Relaxed structures: HfGeSi2O8

Biaxial strain was applied to HfGeSi2O8 in the (001) plane. Positive strain is tensile. Indices refer to the conventional cell of the ordered crystal (Imm2). The atoms and the rest of the lattice relaxed, so that the only stress is the imposed one.

HfGeSi2O8 (Imm2), -2% biaxial strain in the (001) plane, relaxed in PBEsol (GPAW):
{"group": "Imm2", "cell": {"a": 6.043, "b": 6.267, "c": 5.881}, "sites": [["Ge", "2b", 0, 0.5, 0.2449], ["Hf", "2a", 0, 0, 0.0042], ["O", "4c", 0.1961, 0, 0.7201], ["O", "4c", 0.2012, 0, 0.2809], ["O", "4d", 0, 0.3103, 0.5104], ["O", "4d", 0, 0.3161, 0.9847], ["Si", "2a", 0, 0, 0.5011], ["Si", "2b", 0, 0.5, 0.7577]]}

HfGeSi2O8 (Imm2), -1% biaxial strain in the (001) plane, relaxed in PBEsol (GPAW):
{"group": "Imm2", "cell": {"a": 6.105, "b": 6.331, "c": 5.842}, "sites": [["Ge", "2b", 0, 0.5, 0.245], ["Hf", "2a", 0, 0, 0.0035], ["O", "4c", 0.196, 0, 0.7198], ["O", "4c", 0.2008, 0, 0.2809], ["O", "4d", 0, 0.3115, 0.5106], ["O", "4d", 0, 0.316, 0.9852], ["Si", "2a", 0, 0, 0.501], ["Si", "2b", 0, 0.5, 0.7576]]}

HfGeSi2O8 (Imm2), +1% biaxial strain in the (001) plane, relaxed in PBEsol (GPAW):
{"group": "Imm2", "cell": {"a": 6.228, "b": 6.459, "c": 5.773}, "sites": [["Ge", "2b", 0, 0.5, 0.2451], ["Hf", "2a", 0, 0, 0.0025], ["O", "4c", 0.1955, 0, 0.7194], ["O", "4c", 0.1996, 0, 0.281], ["O", "4d", 0, 0.3142, 0.5111], ["O", "4d", 0, 0.3161, 0.9857], ["Si", "2a", 0, 0, 0.5008], ["Si", "2b", 0, 0.5, 0.7571]]}

HfGeSi2O8 (Imm2), +2% biaxial strain in the (001) plane, relaxed in PBEsol (GPAW):
{"group": "Imm2", "cell": {"a": 6.29, "b": 6.523, "c": 5.743}, "sites": [["Ge", "2b", 0, 0.5, 0.2452], ["Hf", "2a", 0, 0, 0.0021], ["O", "4c", 0.1951, 0, 0.7193], ["O", "4c", 0.1987, 0, 0.281], ["O", "4d", 0, 0.3158, 0.5113], ["O", "4d", 0, 0.3164, 0.9859], ["Si", "2a", 0, 0, 0.5008], ["Si", "2b", 0, 0.5, 0.7568]]}

HfGeSi2O8 (Imm2), +2% biaxial strain in the (001) plane, other dimensions held, relaxed in PBEsol (GPAW):
{"group": "Imm2", "cell": {"a": 6.29, "b": 6.523, "c": 5.806}, "sites": [["Ge", "2b", 0, 0.5, 0.2449], ["Hf", "2a", 0, 0, 0.0022], ["O", "4c", 0.1946, 0, 0.7195], ["O", "4c", 0.198, 0, 0.2809], ["O", "4d", 0, 0.3159, 0.5113], ["O", "4d", 0, 0.3166, 0.9857], ["Si", "2a", 0, 0, 0.5008], ["Si", "2b", 0, 0.5, 0.7573]]}
